Relaxed structures: Hg3HfSe2Br6

In Hg3HfSe2Br6, every Hg atom was replaced by Mg, Zn or Cd. Each began in the structure of Hg3HfSe2Br6, and the atoms and the lattice relaxed within its symmetry.

Hg3HfSe2Br6 (P21/c), relaxed in PBEsol (VASP):
{"group": "P2_1/c", "cell": {"a": 6.877, "b": 7.655, "c": 13.521, "beta": 91.91}, "sites": [["Br", "4e", 0.181, 0.6516, 0.9383], ["Br", "4e", 0.3479, 0.0505, 0.6706], ["Br", "4e", 0.3631, 0.2066, 0.9324], ["Hf", "2d", 0.5, 0, 0.5], ["Hg", "2a", 0, 0, 0], ["Hg", "4e", 0.0065, 0.2011, 0.2626], ["Se", "4e", 0.1722, 0.5394, 0.6688]]}

Cd3HfSe2Br6 (P21/c), held on the lattice of Hg3HfSe2Br6, relaxed in PBEsol (VASP):
{"group": "P2_1/c", "cell": {"a": 6.878, "b": 7.655, "c": 13.521, "beta": 91.91}, "sites": [["Br", "4e", 0.2591, 0.7231, 0.9224], ["Br", "4e", 0.2953, 0.0234, 0.6572], ["Br", "4e", 0.31, 0.2409, 0.9186], ["Cd", "2a", 0, 0, 0], ["Cd", "4e", 0.0019, 0.7174, 0.2354], ["Hf", "2d", 0.5, 0, 0.5], ["Se", "4e", 0.1791, 0.516, 0.6689]]}
